Relaxed structures: MgRh4NiIn2

One point defect at a time was put into MgRh4NiIn2: Ni-on-Mg antisite; Rh vacancy. The perfect cell has 32 atoms. Its lattice was held, and the atoms relaxed.

A neutral Ni-on-Mg antisite in MgRh4NiIn2 (P4/mmm), 32-atom cell, spin-polarized, relaxed in r2SCAN:
{"group": "I4/mmm", "cell": {"a": 8.796, "c": 12.448}, "sites": [["In", "4d", 0, 0.5, 0.25], ["In", "4e", 0, 0, 0.2505], ["In", "8h", 0.2498, 0.2498, 0], ["Mg", "2b", 0, 0, 0.5], ["Mg", "4c", 0, 0.5, 0], ["Ni", "2a", 0, 0, 0], ["Ni", "8f", 0.25, 0.25, 0.25], ["Rh", "16n", 0, 0.245, 0.1272], ["Rh", "16n", 0, 0.2504, 0.3704]]}

A neutral Ni-on-Mg antisite in MgRh4NiIn2 (P4/mmm), 32-atom cell, spin-polarized, relaxed in PBEsol:
{"group": "I4/mmm", "cell": {"a": 8.767, "c": 12.341}, "sites": [["In", "4d", 0, 0.5, 0.25], ["In", "4e", 0, 0, 0.2505], ["In", "8h", 0.2495, 0.2495, 0], ["Mg", "2b", 0, 0, 0.5], ["Mg", "4c", 0, 0.5, 0], ["Ni", "2a", 0, 0, 0], ["Ni", "8f", 0.25, 0.25, 0.25], ["Rh", "16n", 0, 0.2446, 0.1275], ["Rh", "16n", 0, 0.2503, 0.3701]]}

A neutral Rh vacancy in MgRh4NiIn2 (P4/mmm), 32-atom cell, spin-polarized, relaxed in r2SCAN:
{"group": "Imm2", "cell": {"a": 8.796, "b": 8.796, "c": 12.448}, "sites": [["In", "4c", 0.2332, 0, 0.5061], ["In", "4c", 0.2498, 0.5, 0.4991], ["In", "4d", 0, 0.2445, 0.7457], ["In", "4d", 0, 0.2533, 0.2505], ["Mg", "4c", 0.2461, 0.5, 0.7514], ["Mg", "4c", 0.2486, 0, 0.7491], ["Ni", "4d", 0, 0.2477, 0.5004], ["Ni", "4d", 0, 0.2502, 0.9995], ["Rh", "2a", 0, 0, 0.1226], ["Rh", "2a", 0, 0, 0.3733], ["Rh", "2a", 0, 0, 0.8809], ["Rh", "2b", 0, 0.5, 0.1168], ["Rh", "2b", 0, 0.5, 0.3792], ["Rh", "2b", 0, 0.5, 0.6209], ["Rh", "2b", 0, 0.5, 0.8838], ["Rh", "8e", 0.2472, 0.2518, 0.8792], ["Rh", "8e", 0.2473, 0.2468, 0.1205]]}

A neutral Rh vacancy in MgRh4NiIn2 (P4/mmm), 32-atom cell, spin-polarized, relaxed in PBEsol:
{"group": "Imm2", "cell": {"a": 8.767, "b": 8.767, "c": 12.341}, "sites": [["In", "4c", 0.2445, 0, 0.9952], ["In", "4c", 0.2462, 0.5, 0.0003], ["In", "4d", 0, 0.2306, 0.7568], ["In", "4d", 0, 0.2495, 0.2488], ["Mg", "4d", 0, 0.248, 0.9987], ["Mg", "4d", 0, 0.2547, 0.5016], ["Ni", "4c", 0.2465, 0, 0.7506], ["Ni", "4c", 0.2495, 0, 0.2494], ["Rh", "2a", 0, 0, 0.1313], ["Rh", "2a", 0, 0, 0.3725], ["Rh", "2a", 0, 0, 0.6224], ["Rh", "2b", 0, 0.5, 0.1307], ["Rh", "2b", 0, 0.5, 0.3695], ["Rh", "2b", 0, 0.5, 0.6361], ["Rh", "2b", 0, 0.5, 0.8656], ["Rh", "8e", 0.2461, 0.2469, 0.3697], ["Rh", "8e", 0.2481, 0.2523, 0.6299]]}
